Relaxed structures: Zr3O

In Zr3O, one Zr atom in 24 was replaced by Co, Ga or Pd. All runs used one cell of 32 atoms, in which the atoms and the lattice relaxed.

Co substituting for Zr in Zr3O (R-3c), 1 in 24, spin-polarized, relaxed in r2SCAN:
32
Lattice="0 6.5569 5.1741 -5.643 -3.2601 5.1512 5.643 -3.2601 5.1512" pbc="T T T"
Zr 0.964 -1.641 3.945
Zr -1.901 -0.029 3.872
Zr 0.984 1.71 3.88
O -2.808 1.606 5.158
O -0.002 6.546 5.184
Co -1.765 -1.621 6.445
Zr 4.708 -1.621 6.445
Zr -3.798 0.029 6.437
Zr 1.863 0.089 6.432
Zr -0.937 1.502 6.437
Zr -3.798 -3.271 6.453
Zr 1.863 -3.331 6.458
Zr 1.966 3.318 6.461
Zr -0.935 4.944 6.47
O -2.808 -4.847 7.731
O 0.12 0.1 7.807
O -2.8 4.886 7.759
Zr 0.964 -1.6 8.944
Zr 0.984 -4.952 9.01
Zr -1.901 -3.213 9.017
Zr -1.792 -0.034 8.975
Zr 3.82 -0.049 9.048
Zr -4.703 1.658 9.032
Zr 0.985 1.658 9.032
Zr 3.82 3.364 9.016
Zr -1.792 3.349 9.089
O -2.8 -1.571 10.304
O 0.12 3.215 10.256
Zr -0.935 -1.629 11.593
Zr 1.966 -0.003 11.603
Zr -0.937 1.814 11.627
O -0.002 -3.231 12.879

Co substituting for Zr in Zr3O (R-3c), 1 in 24, spin-polarized, relaxed in PBEsol:
32
Lattice="0 6.4914 5.1151 -5.5716 -3.2308 5.0966 5.5716 -3.2308 5.0966" pbc="T T T"
Zr -1.86 -0.032 3.835
Zr 0.976 1.694 3.827
Zr 0.948 -1.618 3.92
O -2.78 1.593 5.095
O -0.001 6.477 5.126
Zr 1.846 -3.299 6.399
Zr -3.747 -3.228 6.399
Co -1.837 -1.608 6.375
Zr 4.639 -1.608 6.375
Zr -3.747 0.012 6.352
Zr 1.846 0.084 6.352
Zr -0.926 1.474 6.367
Zr 1.935 3.289 6.387
Zr -0.922 4.891 6.395
O -2.78 -4.809 7.656
O 0.123 0.094 7.715
O -2.761 4.834 7.678
Zr 0.948 -1.598 8.831
Zr 0.976 -4.91 8.924
Zr -1.86 -3.184 8.915
Zr 3.773 -0.054 8.95
Zr -1.763 -0.035 8.88
Zr -4.626 1.638 8.933
Zr 0.999 1.638 8.933
Zr 3.773 3.33 8.916
Zr -1.763 3.31 8.986
O -2.761 -1.558 10.188
O 0.123 3.182 10.151
Zr -0.922 -1.616 11.471
Zr 1.935 -0.014 11.479
Zr -0.926 1.802 11.499
O -0.001 -3.201 12.74

Ga substituting for Zr in Zr3O (R-3c), 1 in 24, relaxed in r2SCAN:
32
Lattice="0 6.5837 5.2273 -5.6299 -3.2342 5.155 5.6299 -3.2342 5.155" pbc="T T T"
Zr 0.937 -1.607 3.929
Zr -1.91 -0.05 3.903
Zr 0.968 1.74 3.923
O 5.605 -3.232 5.164
O -2.808 1.6 5.201
Zr -3.789 -3.237 6.409
Zr 1.821 0.099 6.447
Zr 1.821 -3.276 6.477
Ga -1.29 -1.588 6.462
Zr 4.691 -1.588 6.462
Zr -3.789 0.06 6.515
Zr -0.947 1.554 6.48
Zr 1.934 3.362 6.507
Zr -0.965 4.986 6.501
O -2.808 -4.776 7.723
O 5.605 0.056 7.759
O -2.813 4.91 7.797
O 0.136 0.186 7.878
Zr 0.968 -4.916 9.001
Zr -1.91 -3.127 9.021
Zr 0.937 -1.57 8.994
Zr -1.793 0.042 9.034
Zr 3.789 -0.037 9.091
Zr -4.742 1.704 9.075
Zr 1.015 1.704 9.075
Zr -1.793 3.365 9.117
Zr 3.789 3.444 9.059
O 0.136 3.221 10.273
O -2.813 -1.503 10.354
Zr 1.934 0.045 11.643
Zr -0.965 -1.579 11.65
Zr -0.947 1.854 11.671

Ga substituting for Zr in Zr3O (R-3c), 1 in 24, relaxed in PBEsol:
32
Lattice="0 6.5104 5.1792 -5.5602 -3.2033 5.1139 5.5602 -3.2033 5.1139" pbc="T T T"
Zr 0.928 -1.588 3.895
Zr -1.881 -0.047 3.877
Zr 0.953 1.712 3.882
O 5.541 -3.203 5.125
O -2.78 1.595 5.155
Zr -3.736 -3.201 6.363
Zr 1.796 -3.234 6.426
Ga -1.237 -1.576 6.409
Zr 4.63 -1.576 6.409
Zr 1.796 0.083 6.391
Zr -0.941 1.54 6.431
Zr -0.954 4.931 6.445
Zr -3.736 0.05 6.455
Zr 1.898 3.317 6.452
O -2.78 -4.747 7.663
O 5.541 0.052 7.693
O -2.782 4.862 7.728
O 0.122 0.171 7.809
Zr 0.953 -4.863 8.935
Zr -1.881 -3.104 8.94
Zr 0.928 -1.563 8.922
Zr -1.773 0.036 8.969
Zr 3.742 -0.036 9.011
Zr -4.675 1.68 8.998
Zr 1.015 1.68 8.998
Zr -1.773 3.323 9.028
Zr 3.742 3.395 8.986
O 0.122 3.188 10.188
O -2.782 -1.503 10.269
Zr 1.898 0.042 11.545
Zr -0.954 -1.572 11.552
Zr -0.941 1.819 11.566

Pd substituting for Zr in Zr3O (R-3c), 1 in 24, relaxed in r2SCAN:
32
Lattice="0 6.5851 5.1939 -5.6351 -3.2601 5.1534 5.6351 -3.2601 5.1534" pbc="T T T"
Zr -1.897 -0.009 3.842
Zr 0.955 -1.635 3.949
Zr 0.981 1.732 3.897
O -2.798 1.601 5.166
O -0.008 6.571 5.204
Zr -3.825 0.051 6.44
Zr 1.851 0.099 6.445
Zr -3.825 -3.279 6.464
Zr 1.851 -3.327 6.459
Pd -1.693 -1.614 6.452
Zr 4.695 -1.614 6.452
Zr -0.931 1.528 6.456
Zr 1.959 3.348 6.483
Zr -0.944 4.966 6.486
O -2.798 -4.829 7.738
O 0.131 0.136 7.845
O -2.809 4.911 7.775
Zr 0.981 -4.96 9.007
Zr 0.955 -1.593 8.955
Zr -1.778 -0.001 9.024
Zr -4.687 1.679 9.049
Zr 1.011 1.679 9.049
Zr 3.813 3.395 9.035
Zr -1.897 -3.218 9.062
Zr 3.813 -0.037 9.062
Zr -1.778 3.358 9.074
O -2.809 -1.553 10.322
O 0.131 3.221 10.253
Zr -0.944 -1.609 11.611
Zr 1.959 0.009 11.615
Zr -0.931 1.83 11.642
O -0.008 -3.214 12.894

Pd substituting for Zr in Zr3O (R-3c), 1 in 24, relaxed in PBEsol:
32
Lattice="0 6.5123 5.1489 -5.5665 -3.2229 5.1073 5.5665 -3.2229 5.1073" pbc="T T T"
Zr -1.872 -0.012 3.815
Zr 0.941 -1.608 3.915
Zr 0.965 1.709 3.858
O -2.768 1.592 5.118
O -0.007 6.498 5.161
Zr 1.825 -3.279 6.405
Zr -3.772 -3.235 6.405
Pd -1.607 -1.595 6.394
Zr 4.633 -1.595 6.394
Zr -3.772 0.045 6.384
Zr 1.825 0.09 6.384
Zr -0.921 1.514 6.399
Zr 1.926 3.311 6.428
Zr -0.935 4.909 6.43
O -2.768 -4.781 7.671
O -2.779 4.858 7.705
O 0.123 0.132 7.775
Zr 0.965 -4.899 8.931
Zr 0.941 -1.582 8.874
Zr -1.761 0.006 8.945
Zr -1.872 -3.178 8.974
Zr 3.763 -0.033 8.978
Zr -4.633 1.661 8.969
Zr 1.016 1.661 8.969
Zr -1.761 3.317 8.993
Zr 3.763 3.355 8.96
O -2.779 -1.535 10.233
O 0.123 3.191 10.163
Zr -0.935 -1.586 11.508
Zr 1.926 0.012 11.51
Zr -0.921 1.808 11.539
O -0.007 -3.175 12.777
